Relaxed structures: ScS

In ScS, one Sc atom in 16 was replaced by Mg, Cu or Sn. All runs used one cell of 32 atoms, in which the atoms and the lattice relaxed.

Mg substituting for Sc in ScS (Fm-3m), 1 in 16, relaxed in r2SCAN:
{"group": "Im-3m", "cell": {"a": 10.425}, "sites": [["Mg", "2a", 0, 0, 0], ["S", "8c", 0.25, 0.25, 0.25], ["S", "12d", 0, 0.25, 0.5], ["S", "12e", 0, 0, 0.2461], ["Sc", "6b", 0, 0, 0.5], ["Sc", "24h", 0, 0.2555, 0.2555]]}

Mg substituting for Sc in ScS (Fm-3m), 1 in 16, relaxed in PBEsol:
{"group": "Im-3m", "cell": {"a": 10.304}, "sites": [["Mg", "2a", 0, 0, 0], ["S", "8c", 0.25, 0.25, 0.25], ["S", "12d", 0, 0.25, 0.5], ["S", "12e", 0, 0, 0.2465], ["Sc", "6b", 0, 0, 0.5], ["Sc", "24h", 0, 0.2552, 0.2552]]}

Mg substituting for Sc in ScS (Fm-3m), 1 in 16, relaxed in r2SCAN+SOC:
{"group": "Im-3m", "cell": {"a": 10.424}, "sites": [["Mg", "2a", 0, 0, 0], ["S", "8c", 0.25, 0.25, 0.25], ["S", "12d", 0, 0.25, 0.5], ["S", "12e", 0, 0, 0.2461], ["Sc", "6b", 0, 0, 0.5], ["Sc", "24h", 0, 0.2555, 0.2555]]}

Mg substituting for Sc in ScS (Fm-3m), 1 in 16, relaxed in HSE06:
{"group": "Im-3m", "cell": {"a": 10.381}, "sites": [["Mg", "2a", 0, 0, 0], ["S", "8c", 0.25, 0.25, 0.25], ["S", "12d", 0, 0.25, 0.5], ["S", "12e", 0, 0, 0.246], ["Sc", "6b", 0, 0, 0.5], ["Sc", "24h", 0, 0.2566, 0.2566]]}

Cu substituting for Sc in ScS (Fm-3m), 1 in 16, relaxed in r2SCAN:
{"group": "R3m", "cell": {"a": 14.754, "c": 9.04}, "sites": [["Cu", "3a", 0, 0, 0.116], ["S", "3a", 0, 0, 0.4993], ["S", "9b", 0.0855, 0.171, 0.1624], ["S", "9b", 0.1657, 0.0829, 0.8334], ["S", "9b", 0.167, 0.334, 0.8312], ["S", "18c", 0.084, 0.4167, 0.1656], ["Sc", "9b", 0.0836, 0.1671, 0.6643], ["Sc", "9b", 0.1672, 0.3345, 0.3353], ["Sc", "9b", 0.1696, 0.0848, 0.3376], ["Sc", "18c", 0.0804, 0.4129, 0.6622]]}

Cu substituting for Sc in ScS (Fm-3m), 1 in 16, relaxed in PBEsol:
{"group": "R3m", "cell": {"a": 14.577, "c": 8.924}, "sites": [["Cu", "3a", 0, 0, 0.8865], ["S", "3a", 0, 0, 0.501], ["S", "9b", 0.0007, 0.5003, 0.5023], ["S", "9b", 0.0818, 0.1636, 0.1643], ["S", "9b", 0.1715, 0.0858, 0.8381], ["S", "18c", 0.0008, 0.2498, 0.5013], ["Sc", "9b", 0.0019, 0.5009, 0.9968], ["Sc", "9b", 0.0846, 0.1691, 0.6635], ["Sc", "9b", 0.1673, 0.0836, 0.3357], ["Sc", "18c", 0.0008, 0.254, 0.0046]]}

Cu substituting for Sc in ScS (Fm-3m), 1 in 16, relaxed in r2SCAN+SOC:
{"group": "R3m", "cell": {"a": 14.754, "c": 9.039}, "sites": [["Cu", "3a", 0, 0, 0.1166], ["S", "3a", 0, 0, 0.4993], ["S", "9b", 0.0855, 0.171, 0.1624], ["S", "9b", 0.1658, 0.0829, 0.8334], ["S", "9b", 0.167, 0.334, 0.8311], ["S", "18c", 0.084, 0.4168, 0.1656], ["Sc", "9b", 0.0835, 0.1671, 0.6643], ["Sc", "9b", 0.1672, 0.3345, 0.3353], ["Sc", "9b", 0.1697, 0.0848, 0.3377], ["Sc", "18c", 0.0804, 0.4129, 0.6622]]}

Cu substituting for Sc in ScS (Fm-3m), 1 in 16, relaxed in HSE06:
{"group": "R3m", "cell": {"a": 14.694, "c": 8.988}, "sites": [["Cu", "3a", 0, 0, 0.9042], ["S", "3a", 0, 0, 0.5013], ["S", "9b", 0.0005, 0.5003, 0.5015], ["S", "9b", 0.0823, 0.1645, 0.1649], ["S", "9b", 0.1713, 0.0856, 0.8359], ["S", "18c", 0.0006, 0.2498, 0.5008], ["Sc", "9b", 0.0022, 0.5011, 0.9969], ["Sc", "9b", 0.085, 0.17, 0.661], ["Sc", "9b", 0.1681, 0.0841, 0.3375], ["Sc", "18c", 0.0008, 0.2551, 0.0035]]}

Sn substituting for Sc in ScS (Fm-3m), 1 in 16, relaxed in r2SCAN:
{"group": "Im-3m", "cell": {"a": 10.509}, "sites": [["S", "8c", 0.25, 0.25, 0.25], ["S", "12d", 0, 0.25, 0.5], ["S", "12e", 0, 0, 0.2562], ["Sc", "6b", 0, 0, 0.5], ["Sc", "24h", 0, 0.257, 0.257], ["Sn", "2a", 0, 0, 0]]}

Sn substituting for Sc in ScS (Fm-3m), 1 in 16, relaxed in PBEsol:
{"group": "Im-3m", "cell": {"a": 10.382}, "sites": [["S", "8c", 0.25, 0.25, 0.25], ["S", "12d", 0, 0.25, 0.5], ["S", "12e", 0, 0, 0.2559], ["Sc", "6b", 0, 0, 0.5], ["Sc", "24h", 0, 0.2565, 0.2565], ["Sn", "2a", 0, 0, 0]]}

Sn substituting for Sc in ScS (Fm-3m), 1 in 16, relaxed in r2SCAN+SOC:
{"group": "Im-3m", "cell": {"a": 10.508}, "sites": [["S", "8c", 0.25, 0.25, 0.25], ["S", "12d", 0, 0.25, 0.5], ["S", "12e", 0, 0, 0.2561], ["Sc", "6b", 0, 0, 0.5], ["Sc", "24h", 0, 0.257, 0.257], ["Sn", "2a", 0, 0, 0]]}

Sn substituting for Sc in ScS (Fm-3m), 1 in 16, relaxed in HSE06:
{"group": "Im-3m", "cell": {"a": 10.467}, "sites": [["S", "8c", 0.25, 0.25, 0.25], ["S", "12d", 0, 0.25, 0.5], ["S", "12e", 0, 0, 0.2563], ["Sc", "6b", 0, 0, 0.5], ["Sc", "24h", 0, 0.258, 0.258], ["Sn", "2a", 0, 0, 0]]}
